Crystal record: RuPt2Cd (P4/mmm)

RuPt2Cd was modelled from RuPt2Au (P4/mmm) by replacing Au by Cd.

The geometry is from r2SCAN (our DFT code, 500 eV cutoff) under symmetry constraints. Values from PBEsol (our DFT code) follow a separate relaxation.

Computing times, on virtual CPUs of a shared AMD EPYC server
Method | k-points | One run
r2SCAN (our DFT code) | 15×15×5 | 45 s on 1 CPU
PBEsol (our DFT code) | 15×15×5 | 21 s on 1 CPU
LAK (VASP) | 15×15×5 | not given
HSE06 (our DFT code) | 12×12×4 | 38 s on 4 CPUs
HISS (our DFT code) | 12×12×4 | 40 s on 4 CPUs
One run is the wall time to compute the 4-atom cell from scratch, at fixed geometry with those k-points, plus any analysis of its bands, orbitals and charges, which differs between methods.

The plasma energy is the unscreened one, from the bands' slopes on the Fermi surface, which was sampled on a fine grid of its own, and not on the k-mesh. It is not the plasmon's energy, which is shifted by transitions between bands. Among metals that have been measured, Drude fits to optical data mostly come within 10% of such values for simple and noble metals. They are up to about 40% lower for transition metals and their compounds, and lower still for strongly correlated ones. The mean over directions is a root mean square, and can be far from the value in any one direction: here the values in the basal plane and along c differ by a factor of up to 1.8. Spin-orbit coupling can matter with Pt: in tests on metals with 5d elements, it lowered the plasma energy by 5% typically and 17% at most. The resistivity is only the part that phonons cause in a perfect, ordered crystal, by the Boltzmann equation with harmonic phonons and no thermal expansion. In tests, half of 74 compounds measured 1.1 to 2 times r2SCAN's value, or 1.2 to 2.1 times PBEsol's, in part from their defects. A quarter measured more, carbides often several times as much, and a few about a third less than was computed. Spin-orbit coupling is left out, and can matter with Pt: in tests with Ta, W, Re, Ir and Pt, leaving it out put the resistivity 4 to 36% low. The mean over directions is the inverse of the mean conductivity, and is near a polycrystal's value.

The crystal is tetragonal (P4/mmm). Its primitive cell in extended XYZ format, in Å:
4
Lattice="2.786 0 0 0 2.786 0 0 0 8.0656" pbc="T T T"
Ru 0 0 0
Pt 1.393 1.393 1.861
Pt 1.393 1.393 6.204
Cd 0 0 4.033

Formation energy (eV/atom): r2SCAN gives −0.114, PBEsol gives −0.090
Volume per atom (Å³): r2SCAN gives 15.65, PBEsol gives 15.38
Resistivity from phonons at 300 K (mean over directions), in μΩ cm: r2SCAN gives 19.3, PBEsol gives 17.0
Drude plasma energy (mean over directions), in eV: r2SCAN gives 5.24, PBEsol gives 5.12

It has no band gap in r2SCAN, and the states at the Fermi level are mainly Ru d and Pt d. It has none in HSE06 or HISS either.

At 0 K, r2SCAN finds no imaginary vibration in a supercell of 200 atoms.